Relaxed structures from a DFT study of interstitial H in BN (F-43m)

They can include metastable forms and reference structures, such as a clean host or a free molecule. Learned potentials proposed many of the starting structures, and made any amorphous part.

A periodic cell (B140HN140, atomic moments summing to 0.7 μB), relaxed in r2SCAN:
281
Lattice="0 -10.829 -7.2194 10.829 7.2194 0 7.2194 0 10.829" pbc="T T T"
H 0.475 -10.349 -6.746
N 2.751 -8.078 -6.304
N 9.875 -4.564 -6.33
N 1.085 -9.743 -6.134
B 3.635 -9.008 -5.398
B 1.821 -7.194 -5.398
B 5.423 -7.212 -5.41
B 7.219 -5.415 -5.415
B 9.026 -3.612 -5.424
B 10.862 -1.75 -5.359
N 2.751 -9.913 -4.469
N 0.916 -8.078 -4.468
N 4.527 -8.111 -4.5
N 2.719 -6.302 -4.501
N 6.322 -6.312 -4.507
N 4.518 -4.505 -4.509
N 8.125 -4.51 -4.513
N 6.32 -2.704 -4.512
N 9.941 -2.703 -4.518
B 1.821 -9.008 -3.585
B 3.62 -7.209 -3.599
B 7.224 -7.217 -3.606
B 1.81 -5.406 -3.603
B 5.42 -5.409 -3.606
B 9.028 -5.411 -3.611
B 3.613 -3.605 -3.607
B 7.223 -3.607 -3.61
B 10.834 -3.604 -3.613
B 5.416 -1.803 -3.608
B 9.029 -1.804 -3.611
B 10.834 0.021 -3.589
N 2.718 -8.11 -2.693
N 6.324 -8.118 -2.701
N 4.52 -6.309 -2.7
N 8.126 -6.314 -2.706
N 2.712 -4.507 -2.702
N 6.321 -4.508 -2.704
N 9.93 -4.507 -2.708
N 4.513 -2.703 -2.704
N 8.125 -2.705 -2.707
N 11.735 -2.702 -2.705
N 6.318 -0.901 -2.707
N 9.928 -0.899 -2.703
N 8.121 0.901 -2.708
N 11.736 0.915 -2.694
B 3.617 -9.019 -1.797
B 5.42 -7.215 -1.8
B 3.614 -5.41 -1.799
B 7.223 -5.412 -1.803
B 10.829 -5.412 -1.806
B 1.805 -3.61 -1.805
B 5.417 -3.606 -1.802
B 9.027 -3.607 -1.805
B 12.634 -3.607 -1.805
B 3.609 -1.801 -1.801
B 7.221 -1.803 -1.804
B 10.831 -1.8 -1.802
B 5.413 0 -1.803
B 9.024 0.001 -1.803
B 12.639 0.008 -1.795
B 7.216 1.8 -1.805
B 10.829 1.809 -1.801
N 0.889 -0.955 -0.955
N 4.517 -8.117 -0.898
N 8.125 -8.121 -0.899
N 2.71 -6.311 -0.896
N 6.321 -6.314 -0.898
N 9.928 -6.316 -0.901
N 4.515 -4.508 -0.899
N 8.124 -4.51 -0.901
N 11.729 -4.51 -0.905
N 2.707 -2.704 -0.9
N 6.318 -2.705 -0.9
N 9.928 -2.705 -0.902
N 13.533 -2.705 -0.905
N 4.511 -0.899 -0.898
N 8.122 -0.902 -0.9
N 11.733 -0.898 -0.899
N 6.315 0.9 -0.901
N 9.926 0.904 -0.9
N 8.116 2.699 -0.905
N 11.732 2.709 -0.9
N 9.915 4.488 -0.915
B 5.414 -9.024 0
B 3.613 -7.216 0.004
B 7.222 -7.219 0.003
B 5.417 -5.412 0.004
B 9.026 -5.413 0.001
B 12.629 -5.415 -0.003
B 3.61 -3.606 0.003
B 7.221 -3.608 0.002
B 10.829 -3.608 0
B 14.428 -3.611 -0.01
B 1.795 -1.803 -0.002
B 5.415 -1.802 0.003
B 9.025 -1.803 0.001
B 12.634 -1.802 0.001
B 3.607 0.005 0.005
B 7.219 0 0.002
B 10.829 0.002 0.002
B 5.414 1.805 0.003
B 9.022 1.803 0
B 12.635 1.809 0.004
B 7.21 3.599 -0.001
B 10.824 3.605 -0.004
B 8.989 5.378 -0.01
N 6.319 -8.122 0.906
N 4.515 -6.316 0.906
N 8.124 -6.317 0.906
N 11.73 -6.317 0.902
N 2.708 -4.508 0.906
N 6.319 -4.51 0.905
N 9.927 -4.51 0.903
N 13.529 -4.515 0.896
N 4.512 -2.704 0.905
N 8.123 -2.706 0.904
N 11.731 -2.705 0.902
N 15.321 -2.709 0.883
N 2.701 -0.888 0.907
N 6.317 -0.901 0.905
N 9.927 -0.901 0.904
N 13.536 -0.899 0.904
N 4.515 0.906 0.908
N 8.121 0.902 0.905
N 11.731 0.904 0.904
N 6.314 2.704 0.905
N 9.925 2.705 0.903
N 8.102 4.492 0.901
N 11.728 4.514 0.899
B 7.217 -9.034 1.807
B 5.419 -7.22 1.809
B 9.025 -7.22 1.809
B 3.612 -5.413 1.807
B 7.222 -5.414 1.807
B 10.83 -5.412 1.804
B 5.416 -3.609 1.807
B 9.026 -3.608 1.806
B 12.632 -3.609 1.802
B 16.207 -3.619 1.769
B 3.609 -1.8 1.806
B 7.221 -1.804 1.806
B 10.83 -1.803 1.806
B 14.435 -1.805 1.802
B 5.417 0.002 1.809
B 9.025 0.001 1.807
B 12.634 0.002 1.806
B 7.221 1.805 1.808
B 10.829 1.806 1.806
B 9.022 3.606 1.804
B 12.633 3.613 1.805
B 10.827 5.415 1.795
B 1.859 0.033 1.86
N 6.264 -9.94 2.655
N 8.126 -8.127 2.721
N 6.322 -6.318 2.711
N 9.93 -6.312 2.709
N 4.513 -4.511 2.708
N 8.124 -4.512 2.709
N 11.733 -4.51 2.707
N 15.318 -4.524 2.695
N 6.319 -2.707 2.708
N 9.928 -2.706 2.708
N 13.535 -2.707 2.705
N 4.517 -0.901 2.711
N 8.123 -0.902 2.709
N 11.732 -0.901 2.708
N 15.343 -0.903 2.708
N 6.32 0.904 2.711
N 9.927 0.903 2.709
N 13.538 0.903 2.708
N 8.123 2.707 2.711
N 11.732 2.709 2.707
N 9.928 4.514 2.706
N 13.535 4.516 2.706
N 11.735 6.331 2.7
B 9.079 -8.969 3.642
B 7.225 -7.222 3.615
B 10.85 -7.199 3.615
B 5.417 -5.416 3.61
B 9.028 -5.412 3.612
B 12.638 -5.411 3.61
B 7.221 -3.61 3.61
B 10.831 -3.608 3.61
B 14.434 -3.614 3.604
B 5.417 -1.805 3.611
B 9.026 -1.804 3.61
B 12.635 -1.804 3.61
B 16.244 -1.815 3.607
B 3.63 0.005 3.63
B 7.221 0 3.612
B 10.83 0.001 3.611
B 14.441 -0.001 3.61
B 5.424 1.81 3.618
B 9.025 1.805 3.612
B 12.635 1.806 3.61
B 10.829 3.611 3.609
B 14.438 3.612 3.609
B 12.633 5.419 3.608
N 8.127 -6.314 4.516
N 11.744 -6.303 4.516
N 6.319 -4.514 4.51
N 9.931 -4.509 4.514
N 13.537 -4.51 4.513
N 4.511 -2.708 4.511
N 8.124 -2.707 4.512
N 11.733 -2.705 4.512
N 15.344 -2.711 4.508
N 6.319 -0.903 4.514
N 9.928 -0.902 4.513
N 13.538 -0.902 4.513
N 17.16 -0.91 4.516
N 4.526 0.906 4.525
N 8.124 0.902 4.514
N 11.732 0.903 4.513
N 15.343 0.901 4.512
N 9.927 2.709 4.513
N 13.536 2.708 4.511
N 11.732 4.515 4.511
N 13.537 6.318 4.513
B 7.222 -5.415 5.415
B 10.838 -5.404 5.42
B 5.414 -3.613 5.41
B 9.027 -3.609 5.414
B 12.638 -3.605 5.416
B 7.22 -1.808 5.413
B 10.831 -1.804 5.415
B 14.442 -1.805 5.413
B 5.418 0 5.419
B 9.026 0 5.416
B 12.635 0 5.415
B 16.248 -0.002 5.414
B 7.224 1.806 5.418
B 10.829 1.806 5.415
B 14.438 1.804 5.414
B 9.026 3.612 5.416
B 12.633 3.61 5.413
B 14.436 5.413 5.412
N 8.124 -4.515 6.314
N 6.314 -2.713 6.309
N 9.93 -2.706 6.317
N 8.122 -0.904 6.315
N 11.732 -0.901 6.318
N 15.345 -0.904 6.316
N 6.319 0.903 6.318
N 9.927 0.903 6.319
N 13.537 0.901 6.317
N 17.147 0.904 6.318
N 11.73 2.707 6.317
N 15.34 2.705 6.314
N 13.533 4.511 6.315
N 15.336 6.314 6.311
B 7.218 -3.62 7.209
B 9.024 -1.807 7.216
B 7.215 -0.005 7.214
B 10.828 0.001 7.221
B 14.441 -0.001 7.219
B 9.024 1.804 7.223
B 12.633 1.804 7.219
B 16.242 1.803 7.217
B 10.828 3.61 7.221
B 14.435 3.606 7.216
B 16.236 5.407 7.207
N 8.12 -2.727 8.102
N 6.305 -0.915 8.098
N 9.926 -0.901 8.124
N 8.118 0.899 8.124
N 11.73 0.903 8.124
N 9.926 2.706 8.126
N 13.534 2.704 8.12
N 17.143 2.702 8.117
N 15.335 4.506 8.115
B 7.21 -1.841 8.988
B 9.014 -0.002 9.025
B 10.827 1.804 9.028
B 12.632 3.607 9.023
B 16.236 3.597 9.017
B 14.427 5.407 9.017
N 9.92 0.906 9.941
N 11.733 2.708 9.928
N 13.53 4.507 9.924
B 17.776 6.946 10.556

A periodic cell (B64HN64, charge +1), relaxed in HSE06:
129
Lattice="-7.2194 0 7.2194 0 7.2194 7.2194 -7.2194 7.2194 0" pbc="T T T"
B -1.818 1.802 0.017
B -3.607 3.604 0.006
B -1.807 0.008 1.808
B -3.611 1.804 1.811
B -1.809 3.613 1.812
B -3.61 5.409 1.807
B -5.4 7.199 1.822
B -7.212 9.089 1.881
N -2.706 2.704 2.708
N -4.513 4.508 2.705
N -6.321 6.316 2.699
N -8.111 8.127 2.707
B -5.409 1.803 3.609
B -7.214 3.604 3.613
B -3.611 3.605 3.609
B -9.019 5.413 3.614
B -5.414 5.408 3.61
B -1.814 5.405 3.601
B -10.826 7.221 3.614
B -7.217 7.219 3.617
B -3.613 7.213 3.608
B -9.026 9.025 3.617
B -5.408 9.028 3.626
B -7.22 10.838 3.623
N -4.511 2.704 4.513
N -6.316 4.509 4.511
N -2.711 4.505 4.508
N -8.118 6.315 4.512
N -4.516 6.314 4.507
N -9.924 8.12 4.513
N -6.314 8.12 4.512
N -8.121 9.923 4.513
B -5.41 0.008 5.411
B -7.203 1.801 5.402
B -9.018 3.607 5.421
B -5.409 3.612 5.411
B -10.824 5.413 5.421
B -7.217 5.413 5.418
B -3.62 5.405 5.406
B -0.014 5.375 5.383
B -9.021 7.217 5.418
B -5.415 7.216 5.417
B -1.84 7.191 5.381
B -10.824 9.024 5.414
B -7.218 9.019 5.419
B -3.609 9.02 5.421
B -9.03 10.816 5.409
B -5.41 10.823 5.421
N -6.309 2.706 6.324
N -8.118 4.508 6.32
N -4.511 4.511 6.315
N -9.926 6.315 6.32
N -6.315 6.314 6.317
N -2.717 6.304 6.31
N -11.731 8.126 6.326
N -8.12 8.118 6.317
N -4.51 8.117 6.318
N -9.925 9.923 6.316
N -6.315 9.922 6.317
N -8.127 11.716 6.31
B -0.175 6.972 7.04
B -7.214 3.618 7.226
B -9.022 5.413 7.223
B -5.413 5.415 7.221
B -1.836 5.375 7.207
B -10.823 7.219 7.223
B -7.217 7.217 7.222
B -3.616 7.214 7.22
B -9.021 9.019 7.221
B -5.414 9.019 7.223
B -12.563 9.086 7.227
B -10.817 10.837 7.22
B -7.219 10.814 7.221
B -5.41 12.613 7.229
H -6.974 1.013 7.504
N -8.114 2.707 8.131
N -9.927 4.509 8.122
N -6.311 4.513 8.126
N -11.739 6.316 8.118
N -8.121 6.314 8.122
N -4.509 6.315 8.123
N -9.925 8.12 8.124
N -6.315 8.118 8.123
N -2.706 8.117 8.123
N -8.121 9.921 8.123
N -4.51 9.921 8.123
N -11.7 9.955 8.13
N -9.924 11.728 8.123
N -6.316 11.722 8.121
N -8.132 13.509 8.11
N -13.451 8.252 8.208
B -7.219 5.415 9.026
B -9.022 7.215 9.025
B -5.413 7.218 9.026
B -10.815 9.027 9.031
B -7.216 9.019 9.026
B -12.622 10.848 9.037
B -9.018 10.823 9.029
B -5.411 10.82 9.028
B -10.825 12.638 9.029
B -7.211 12.612 9.029
N -8.122 4.511 9.927
N -9.931 6.314 9.923
N -6.315 6.315 9.928
N -11.731 8.122 9.927
N -8.12 8.117 9.927
N -4.51 8.119 9.928
N -9.919 9.925 9.933
N -6.314 9.921 9.928
N -11.722 11.739 9.935
N -8.117 11.727 9.928
N -9.917 13.54 9.926
N -13.526 9.957 9.959
B -7.219 7.214 10.823
B -9.019 9.02 10.83
B -10.82 10.83 10.837
B -12.63 12.638 10.833
N -8.128 6.305 11.721
N -9.93 8.116 11.727
N -6.315 8.116 11.732
N -11.723 9.925 11.738
N -8.115 9.917 11.739
N -13.533 11.729 11.733
N -9.92 11.73 11.737
N -11.73 13.538 11.739
N -8.132 8.089 13.524
N -9.918 9.917 13.542
N -11.729 11.727 13.54
N -13.545 13.509 13.524

A periodic cell (B64HN64, net moment 1 μB), relaxed in HSE06:
129
Lattice="-7.2194 0 7.2194 0 7.2194 7.2194 -7.2194 7.2194 0" pbc="T T T"
B -3.61 3.61 0.003
B -3.615 5.417 1.803
N -2.706 2.705 2.701
N -4.515 4.512 2.703
N -6.315 6.331 2.699
N -8.108 8.126 2.698
B -3.609 0.003 3.611
B -5.417 1.803 3.612
B -1.805 1.802 3.607
B -7.217 3.611 3.611
B -3.613 3.606 3.607
B -9.02 5.42 3.612
B -5.417 5.417 3.606
B -1.812 5.408 3.597
B -7.215 7.226 3.608
B -3.603 7.222 3.618
B -7.217 10.837 3.62
N -4.516 2.705 4.511
N -6.318 4.514 4.511
N -2.714 4.506 4.504
N -8.117 6.322 4.511
N -4.516 6.316 4.508
N -9.926 8.121 4.513
N -6.313 8.126 4.516
N -8.124 9.923 4.508
B -3.614 1.803 5.417
B -9.019 3.612 5.42
B -5.419 3.607 5.417
B -1.813 3.597 5.409
B -10.828 5.42 5.419
B -7.219 5.416 5.417
B -3.623 5.407 5.409
B -0.011 5.385 5.386
B -9.023 7.22 5.417
B -5.414 7.219 5.416
B -1.835 7.209 5.384
B -7.22 9.026 5.416
B -3.606 9.026 5.418
B -5.414 10.834 5.418
N -6.314 2.7 6.33
N -8.118 4.513 6.321
N -4.518 4.509 6.314
N -9.927 6.321 6.32
N -6.318 6.318 6.317
N -2.733 6.308 6.305
N -11.739 8.126 6.331
N -8.121 8.123 6.316
N -4.512 8.124 6.315
N -9.93 9.921 6.315
N -6.315 9.927 6.316
N -8.133 11.707 6.305
B -0.279 6.941 6.944
B -7.214 3.608 7.226
B -9.023 5.417 7.222
B -5.414 5.416 7.22
B -1.837 5.384 7.209
B -10.83 7.225 7.225
B -7.219 7.222 7.221
B -3.617 7.216 7.217
B -9.023 9.025 7.22
B -5.414 9.025 7.221
B -1.803 9.017 7.218
B -10.821 10.838 7.222
B -7.224 10.823 7.216
B -5.423 12.636 7.218
B -12.579 9.081 7.253
H -13.967 7.703 7.691
N -8.108 2.7 8.125
N -9.928 4.514 8.12
N -6.313 4.517 8.125
N -11.739 6.332 8.123
N -8.121 6.318 8.121
N -4.513 6.317 8.122
N -9.923 8.127 8.125
N -6.316 8.123 8.122
N -2.704 8.118 8.116
N -8.122 9.928 8.123
N -4.513 9.927 8.122
N -11.692 9.967 8.135
N -9.936 11.724 8.119
N -6.322 11.734 8.116
N -8.174 13.485 8.108
N -13.357 8.3 8.297
B -9.023 3.608 9.021
B -7.22 5.416 9.026
B -3.607 5.418 9.026
B -9.023 7.22 9.025
B -5.414 7.22 9.026
B -1.803 7.218 9.017
B -10.807 9.038 9.039
B -7.219 9.025 9.025
B -3.608 9.021 9.023
B -9.021 10.834 9.026
B -5.417 10.831 9.023
B -12.621 10.851 9.038
B -7.222 12.636 9.016
B -12.581 7.251 9.078
B -14.405 9.078 9.078
N -8.123 4.509 9.922
N -9.93 6.316 9.921
N -6.316 6.317 9.926
N -8.123 8.124 9.925
N -4.513 8.123 9.926
N -9.914 9.937 9.935
N -6.317 9.927 9.925
N -11.722 11.744 9.934
N -8.118 11.735 9.927
N -9.923 13.54 9.927
N -11.694 8.136 9.964
N -13.523 9.966 9.964
B -7.224 7.217 10.824
B -9.022 9.026 10.834
B -10.821 10.838 10.839
B -12.632 12.637 10.833
B -12.621 9.038 10.852
N -8.132 6.306 11.705
N -9.935 8.12 11.722
N -6.321 8.118 11.733
N -11.723 9.936 11.744
N -8.118 9.928 11.734
N -13.538 11.725 11.723
N -9.922 11.737 11.736
N -11.731 13.541 11.733
B -5.423 7.219 12.637
B -7.222 9.017 12.637
N -8.172 8.109 13.485
N -9.924 9.929 13.538
N -11.73 11.735 13.539
N -13.549 13.488 13.486

A periodic cell (B64HN64, charge -1), relaxed in HSE06:
129
Lattice="-7.2194 0 7.2194 0 7.2194 7.2194 -7.2194 7.2194 0" pbc="T T T"
B -7.017 7.015 0.203
H -6.336 6.335 0.886
N -2.71 2.708 2.701
N -4.516 4.514 2.702
N -8.124 8.122 2.701
N -6.321 6.319 2.751
B -1.806 1.804 3.603
B -3.614 3.612 3.606
B -5.42 5.418 3.618
B -7.222 7.22 3.616
N -4.516 2.709 4.508
N -6.321 4.51 4.512
N -2.711 4.514 4.508
N -8.129 6.318 4.511
N -4.513 6.319 4.512
N -9.93 8.123 4.507
N -6.32 8.127 4.511
N -8.125 9.928 4.507
B -3.616 1.805 5.413
B -5.423 3.609 5.413
B -1.807 3.614 5.413
B -7.224 5.414 5.412
B -3.611 5.421 5.413
B -9.029 7.219 5.411
B -5.416 7.223 5.412
B -7.221 9.027 5.411
N -6.322 2.713 6.311
N -8.126 4.514 6.312
N -4.516 4.514 6.313
N -9.926 6.318 6.308
N -6.321 6.319 6.313
N -2.716 6.32 6.31
N -11.736 8.123 6.312
N -8.125 8.123 6.312
N -4.516 8.124 6.312
N -9.93 9.928 6.312
N -6.32 9.924 6.308
N -8.126 11.734 6.312
B -5.422 1.822 7.22
B -7.224 3.607 7.215
B -3.614 3.612 7.22
B -9.028 5.414 7.215
B -5.417 5.415 7.217
B -1.824 5.42 7.22
B -10.823 7.221 7.217
B -7.223 7.221 7.216
B -3.609 7.222 7.215
B -9.029 9.027 7.218
B -5.416 9.025 7.215
B -7.223 10.821 7.217
N -8.127 2.713 8.115
N -9.926 4.51 8.116
N -6.32 4.515 8.117
N -11.687 6.32 8.117
N -8.125 6.319 8.117
N -4.517 6.318 8.118
N -9.926 8.127 8.117
N -6.321 8.123 8.117
N -2.715 8.125 8.115
N -13.509 8.199 8.146
N -11.729 9.936 8.118
N -8.13 9.924 8.117
N -4.513 9.924 8.116
N -9.938 11.727 8.117
N -6.322 11.685 8.116
N -8.2 13.507 8.146
B -7.219 1.821 9.017
B -9.025 3.608 9.016
B -5.417 3.612 9.023
B -10.822 5.418 9.019
B -7.223 5.415 9.022
B -3.614 5.415 9.023
B -12.639 7.225 9.019
B -9.028 7.223 9.024
B -5.417 7.221 9.022
B -1.823 7.217 9.016
B -10.832 9.027 9.025
B -7.225 9.026 9.023
B -3.611 9.024 9.016
B -9.03 10.83 9.025
B -5.42 10.82 9.019
B -7.227 12.636 9.02
N -8.125 4.514 9.921
N -9.926 6.319 9.925
N -6.32 6.318 9.921
N -11.723 8.127 9.933
N -8.126 8.124 9.922
N -4.516 8.123 9.921
N -13.54 9.936 9.928
N -9.932 9.929 9.922
N -6.321 9.924 9.925
N -11.736 11.734 9.922
N -8.13 11.722 9.933
N -9.938 13.538 9.928
B -7.219 3.611 10.826
B -9.026 5.421 10.829
B -5.417 5.415 10.826
B -10.829 7.227 10.83
B -7.224 7.222 10.83
B -3.614 7.217 10.826
B -12.634 9.027 10.826
B -9.03 9.028 10.83
B -5.423 9.024 10.829
B -10.833 10.831 10.826
B -7.229 10.827 10.83
B -9.029 12.632 10.826
N -8.127 6.32 11.722
N -9.936 8.126 11.721
N -6.322 8.125 11.722
N -11.736 9.929 11.725
N -8.128 9.934 11.721
N -13.54 11.727 11.719
N -9.932 11.734 11.726
N -11.729 13.538 11.719
B -7.22 5.421 12.616
B -9.013 7.244 12.646
B -5.423 7.218 12.616
B -10.83 9.028 12.629
B -7.246 9.011 12.646
B -12.634 10.831 12.63
B -9.03 10.827 12.629
B -10.833 12.632 12.63
N -8.16 8.158 13.495
N -9.936 9.934 13.53
N -11.725 11.723 13.528
N -13.511 13.509 13.457
B -9.012 9.01 14.413
B -10.829 10.827 14.43
B -12.638 12.637 14.431

A periodic cell (B64HN64, charge +1), relaxed in DD-RSH-CAM:
129
Lattice="-7.2194 0 7.2194 0 7.2194 7.2194 -7.2194 7.2194 0" pbc="T T T"
B -1.82 1.803 0.017
B -3.608 3.605 0.008
B -1.81 0.01 1.809
B -3.612 1.803 1.811
B -1.81 3.612 1.811
B -3.611 5.408 1.807
B -5.395 7.199 1.827
B -7.21 9.092 1.882
N -2.708 2.704 2.706
N -4.514 4.507 2.706
N -6.32 6.316 2.697
N -8.11 8.127 2.707
B -5.41 1.803 3.607
B -7.214 3.605 3.613
B -3.611 3.605 3.61
B -9.017 5.414 3.617
B -5.413 5.408 3.611
B -1.814 5.404 3.6
B -10.825 7.222 3.614
B -7.215 7.219 3.617
B -3.613 7.213 3.607
B -9.027 9.024 3.615
B -5.409 9.028 3.627
B -7.219 10.838 3.623
N -4.513 2.704 4.511
N -6.315 4.509 4.51
N -2.711 4.505 4.507
N -8.117 6.317 4.513
N -4.514 6.312 4.507
N -9.925 8.121 4.514
N -6.314 8.121 4.514
N -8.123 9.924 4.511
B -5.411 0.009 5.41
B -9.016 3.608 5.423
B -5.411 3.611 5.412
B -10.823 5.414 5.422
B -7.215 5.414 5.417
B -3.62 5.403 5.408
B -0.014 5.375 5.384
B -9.021 7.219 5.419
B -5.415 7.214 5.417
B -1.839 7.192 5.381
B -10.825 9.025 5.413
B -7.22 9.021 5.418
B -3.609 9.019 5.421
B -9.031 10.815 5.409
B -5.412 10.823 5.422
N -6.309 2.705 6.324
N -8.117 4.512 6.321
N -4.512 4.509 6.315
N -9.925 6.317 6.32
N -6.315 6.315 6.317
N -2.718 6.304 6.307
N -11.731 8.126 6.327
N -8.12 8.12 6.318
N -4.51 8.116 6.316
N -9.927 9.924 6.316
N -6.315 9.921 6.318
N -8.13 11.716 6.307
B -0.184 6.964 7.031
B -7.215 3.618 7.225
B -9.022 5.415 7.225
B -5.413 5.415 7.221
B -1.837 5.376 7.206
B -10.824 7.219 7.224
B -7.218 7.216 7.222
B -3.616 7.214 7.22
B -9.021 9.02 7.221
B -5.413 9.018 7.223
B -12.563 9.089 7.229
B -10.817 10.838 7.221
B -7.219 10.815 7.219
B -5.41 12.609 7.23
H -6.949 0.994 7.523
N -8.113 2.707 8.13
N -9.927 4.51 8.123
N -6.313 4.513 8.125
N -11.741 6.317 8.118
N -8.12 6.314 8.124
N -4.51 6.316 8.122
N -9.925 8.12 8.123
N -6.316 8.118 8.122
N -2.705 8.118 8.122
N -8.119 9.922 8.121
N -4.51 9.921 8.123
N -11.699 9.956 8.129
N -9.923 11.73 8.121
N -6.316 11.72 8.121
N -8.13 13.51 8.109
N -13.447 8.262 8.212
B -7.218 5.415 9.027
B -9.023 7.216 9.025
B -5.413 7.218 9.026
B -10.813 9.029 9.03
B -7.217 9.018 9.026
B -9.018 10.822 9.027
B -5.411 10.819 9.029
B -12.622 10.851 9.037
B -10.825 12.639 9.028
B -7.21 12.611 9.029
N -8.123 4.51 9.926
N -9.931 6.312 9.922
N -6.315 6.316 9.928
N -11.729 8.125 9.927
N -8.12 8.116 9.928
N -4.51 8.118 9.928
N -9.919 9.926 9.934
N -6.316 9.921 9.927
N -11.722 11.74 9.934
N -8.119 11.727 9.926
N -9.917 13.537 9.926
N -13.527 9.958 9.959
B -7.22 7.214 10.824
B -9.019 9.018 10.831
B -10.822 10.83 10.838
B -12.63 12.639 10.834
N -8.13 6.303 11.72
N -9.93 8.114 11.727
N -6.315 8.118 11.731
N -11.724 9.925 11.739
N -8.117 9.918 11.737
N -13.536 11.73 11.733
N -9.921 11.729 11.736
N -11.73 13.539 11.739
B -7.204 9.02 12.621
N -8.131 8.087 13.526
N -9.919 9.92 13.54
N -11.729 11.727 13.538
N -13.545 13.51 13.526

A periodic cell (B64HN64, net moment 1 μB), relaxed in DD-RSH-CAM:
129
Lattice="-7.2194 0 7.2194 0 7.2194 7.2194 -7.2194 7.2194 0" pbc="T T T"
B -3.61 3.61 0.003
B -3.615 5.417 1.803
N -2.706 2.705 2.701
N -4.515 4.512 2.703
N -6.315 6.331 2.698
N -8.108 8.127 2.697
B -3.609 0.003 3.611
B -5.417 1.804 3.613
B -1.804 1.802 3.607
B -7.218 3.611 3.611
B -3.613 3.606 3.607
B -9.02 5.42 3.612
B -5.417 5.417 3.606
B -1.812 5.408 3.597
B -7.214 7.226 3.608
B -7.216 10.837 3.62
N -4.516 2.705 4.511
N -6.318 4.514 4.511
N -2.714 4.507 4.504
N -8.117 6.322 4.51
N -4.516 6.316 4.508
N -9.926 8.121 4.512
N -6.313 8.126 4.516
N -8.124 9.923 4.508
B -3.614 1.803 5.417
B -9.019 3.612 5.42
B -5.419 3.607 5.417
B -1.813 3.597 5.409
B -10.828 5.42 5.419
B -7.219 5.416 5.417
B -3.623 5.408 5.41
B -0.01 5.384 5.385
B -9.023 7.22 5.417
B -5.414 7.219 5.416
B -1.836 7.21 5.383
B -7.22 9.026 5.416
B -3.606 9.026 5.418
B -5.414 10.834 5.418
N -6.314 2.7 6.33
N -8.118 4.513 6.321
N -4.518 4.509 6.314
N -9.927 6.321 6.32
N -6.318 6.318 6.317
N -2.732 6.308 6.305
N -11.739 8.126 6.331
N -8.121 8.122 6.316
N -4.512 8.124 6.315
N -9.93 9.922 6.315
N -6.315 9.927 6.316
N -8.133 11.708 6.305
B -0.276 6.944 6.948
B -7.214 3.608 7.226
B -9.023 5.417 7.222
B -5.414 5.416 7.22
B -1.838 5.383 7.209
B -10.83 7.226 7.225
B -7.219 7.222 7.221
B -3.617 7.216 7.217
B -9.023 9.025 7.22
B -5.414 9.025 7.221
B -1.802 9.017 7.218
B -10.821 10.838 7.223
B -7.224 10.823 7.216
B -5.424 12.636 7.218
B -12.578 9.082 7.254
H -13.963 7.707 7.695
N -8.108 2.7 8.125
N -9.928 4.514 8.119
N -6.313 4.517 8.124
N -11.74 6.332 8.123
N -8.121 6.318 8.121
N -4.513 6.317 8.122
N -9.922 8.127 8.125
N -6.316 8.123 8.122
N -2.704 8.118 8.116
N -8.122 9.927 8.123
N -4.513 9.927 8.122
N -11.691 9.967 8.135
N -9.936 11.723 8.119
N -6.322 11.734 8.116
N -8.175 13.484 8.106
N -13.355 8.302 8.299
B -9.023 3.608 9.021
B -7.22 5.416 9.026
B -3.607 5.418 9.026
B -9.023 7.22 9.025
B -5.414 7.22 9.026
B -1.803 7.218 9.017
B -10.807 9.038 9.039
B -7.219 9.025 9.025
B -3.608 9.021 9.023
B -9.021 10.834 9.026
B -5.417 10.831 9.023
B -12.621 10.852 9.038
B -7.223 12.637 9.016
B -12.58 7.252 9.079
B -14.404 9.079 9.078
N -8.123 4.509 9.922
N -9.93 6.316 9.921
N -6.316 6.317 9.926
N -8.123 8.124 9.925
N -4.513 8.123 9.926
N -9.914 9.937 9.935
N -6.317 9.927 9.925
N -11.722 11.744 9.934
N -8.118 11.735 9.927
N -9.923 13.54 9.927
N -11.694 8.136 9.964
N -13.523 9.966 9.964
B -10.822 7.223 10.837
B -7.224 7.216 10.823
B -9.022 9.026 10.834
B -10.821 10.838 10.839
B -12.632 12.637 10.833
B -12.621 9.038 10.853
N -8.132 6.306 11.705
N -9.936 8.12 11.721
N -6.322 8.118 11.733
N -11.723 9.936 11.744
N -8.119 9.928 11.734
N -13.538 11.725 11.722
N -9.922 11.737 11.736
N -11.731 13.541 11.733
B -5.423 7.219 12.638
B -7.222 9.016 12.637
N -8.173 8.108 13.484
N -9.924 9.928 13.538
N -11.731 11.735 13.538
N -13.551 13.487 13.485
